Relaxed structures: Cd6Se5Te

One point defect at a time was put into Cd6Se5Te: Te-on-Se antisite (site 2 of 3); Cd vacancy (site 4 of 4); O interstitial. The perfect cell has 24 atoms. Its lattice was held, and the atoms relaxed.

A neutral Te-on-Se antisite (site 2 of 3) in Cd6Se5Te (Pmm2), 24-atom cell, relaxed in r2SCAN:
24
Lattice="-4.3909 0 -6.1875 4.3909 0 -6.1875 0 -13.1753 0" pbc="T T T"
Te 0 -8.716 -10.825
Se 0 -4.402 -10.825
Te 0 -0.06 -10.825
Cd -2.194 -0.016 -9.109
Cd 2.194 -0.016 -9.109
Se -2.186 -10.933 -7.723
Se 2.186 -10.933 -7.723
Se -2.188 -6.541 -7.747
Se 2.188 -6.541 -7.747
Se -2.19 -2.288 -7.737
Se 2.19 -2.288 -7.737
Cd 0 -10.851 -6.205
Cd 0 -6.578 -6.225
Cd 0 -2.332 -6.23
Se 0 -8.714 -4.643
Se 0 -4.449 -4.642
Te 0 -0.01 -4.646
Cd -2.198 -4.409 -3.151
Cd 2.198 -4.409 -3.151
Cd -2.103 -8.75 -3.038
Cd 2.103 -8.75 -3.038
Cd 0 -10.974 -0.074
Cd 0 -6.461 -0.094
Cd 0 -2.33 -0.074

A neutral Te-on-Se antisite (site 2 of 3) in Cd6Se5Te (Pmm2), 24-atom cell, relaxed in PBEsol:
24
Lattice="-4.3525 0 -6.1334 4.3525 0 -6.1334 0 -13.0599 0" pbc="T T T"
Te 0 -8.641 -10.729
Se 0 -4.364 -10.729
Te 0 -0.059 -10.73
Cd -2.175 -0.015 -9.032
Cd 2.175 -0.015 -9.032
Se -2.167 -10.838 -7.654
Se 2.167 -10.838 -7.654
Se -2.169 -6.485 -7.679
Se 2.169 -6.485 -7.679
Se -2.17 -2.265 -7.669
Se 2.17 -2.265 -7.669
Cd 0 -6.52 -6.17
Cd 0 -2.31 -6.175
Cd 0 -10.758 -6.149
Se 0 -8.638 -4.603
Se 0 -4.409 -4.601
Te 0 -0.01 -4.606
Cd -2.179 -4.37 -3.122
Cd 2.179 -4.37 -3.122
Cd -2.086 -8.675 -3.012
Cd 2.086 -8.675 -3.012
Cd 0 -10.878 -0.072
Cd 0 -6.407 -0.092
Cd 0 -2.309 -0.072

A neutral Cd vacancy (site 4 of 4) in Cd6Se5Te (Pmm2), 24-atom cell, spin-polarized, relaxed in r2SCAN:
{"group": "Amm2", "cell": {"a": 13.175, "b": 8.782, "c": 12.375}, "sites": [["Cd", "2b", 0.5, 0, 0.0063], ["Cd", "4c", 0.1808, 0, 0.0021], ["Cd", "4c", 0.1868, 0, 0.5002], ["Cd", "4d", 0, 0.2486, 0.233], ["Cd", "8f", 0.3426, 0.2414, 0.2536], ["Se", "4c", 0.3394, 0, 0.8716], ["Se", "4c", 0.3509, 0, 0.3811], ["Se", "4e", 0.5, 0.2462, 0.621], ["Se", "8f", 0.1749, 0.2499, 0.1256], ["Te", "2a", 0, 0, 0.3792], ["Te", "2a", 0, 0, 0.8762]]}

A neutral Cd vacancy (site 4 of 4) in Cd6Se5Te (Pmm2), 24-atom cell, spin-polarized, relaxed in PBEsol:
{"group": "Amm2", "cell": {"a": 13.06, "b": 8.705, "c": 12.267}, "sites": [["Cd", "2b", 0.5, 0, 0.0117], ["Cd", "4c", 0.1814, 0, 0.0019], ["Cd", "4c", 0.1879, 0, 0.4983], ["Cd", "4d", 0, 0.2489, 0.2329], ["Cd", "8f", 0.3443, 0.2409, 0.2533], ["Se", "4c", 0.341, 0, 0.8723], ["Se", "4c", 0.3553, 0, 0.3826], ["Se", "4e", 0.5, 0.2395, 0.6182], ["Se", "8f", 0.1756, 0.2496, 0.6257], ["Te", "2a", 0, 0, 0.3792], ["Te", "2a", 0, 0, 0.8766]]}

A neutral O interstitial in Cd6Se5Te (Pmm2), 24-atom cell, relaxed in r2SCAN:
25
Lattice="-4.3909 0 -6.1875 4.3909 0 -6.1875 0 -13.1753 0" pbc="T T T"
Cd 0.009 -10.797 -12.333
Cd 0 -2.221 -12.338
Te -0.517 -13.097 -10.828
Se -0.027 -8.623 -10.831
Se -0.031 -4.392 -10.832
Cd 1.71 -13.092 -9.08
Cd -2.486 -13.091 -8.767
Se 2.323 -10.799 -7.883
Se 2.314 -2.212 -7.884
Se 2.238 -6.506 -7.837
Se -2.178 -6.505 -7.732
Se -2.165 -10.759 -7.609
Se -2.17 -2.249 -7.608
Cd 0.201 -10.671 -6.329
Cd 0.072 -6.503 -6.297
Cd 0.193 -2.333 -6.325
Te 0.193 -13.088 -4.872
O -1.73 -13.079 -4.803
Se 0.068 -8.614 -4.687
Se 0.064 -4.393 -4.686
Cd -2.165 -8.654 -3.243
Cd -2.17 -4.359 -3.243
Cd 2.194 -8.679 -3.093
Cd 2.191 -4.33 -3.092
Cd -0.009 -6.508 -0.072

A neutral O interstitial in Cd6Se5Te (Pmm2), 24-atom cell, relaxed in PBEsol:
25
Lattice="-4.3525 0 -6.1334 4.3525 0 -6.1334 0 -13.0599 0" pbc="T T T"
Cd 0.017 -10.705 -12.228
Cd -0.007 -2.206 -12.237
Te -0.541 -12.986 -10.749
Se -0.026 -8.551 -10.738
Se -0.037 -4.355 -10.74
Cd -2.172 -8.607 -9.193
Cd -2.181 -4.286 -9.191
Cd 1.672 -12.981 -9.012
Cd -2.471 -12.974 -8.675
Se 2.316 -10.715 -7.823
Se 2.22 -6.452 -7.771
Se 2.29 -2.19 -7.823
Se -2.153 -6.447 -7.661
Se -2.128 -10.664 -7.529
Se -2.145 -2.227 -7.529
Cd 0.226 -10.576 -6.269
Cd 0.203 -2.307 -6.259
Cd 0.077 -6.445 -6.237
Te 0.192 -12.968 -4.821
O -1.744 -12.945 -4.788
Se 0.073 -8.538 -4.641
Se 0.063 -4.353 -4.639
Cd -2.146 -8.583 -3.216
Cd -2.158 -4.324 -3.216
Cd -0.006 -6.454 -0.074
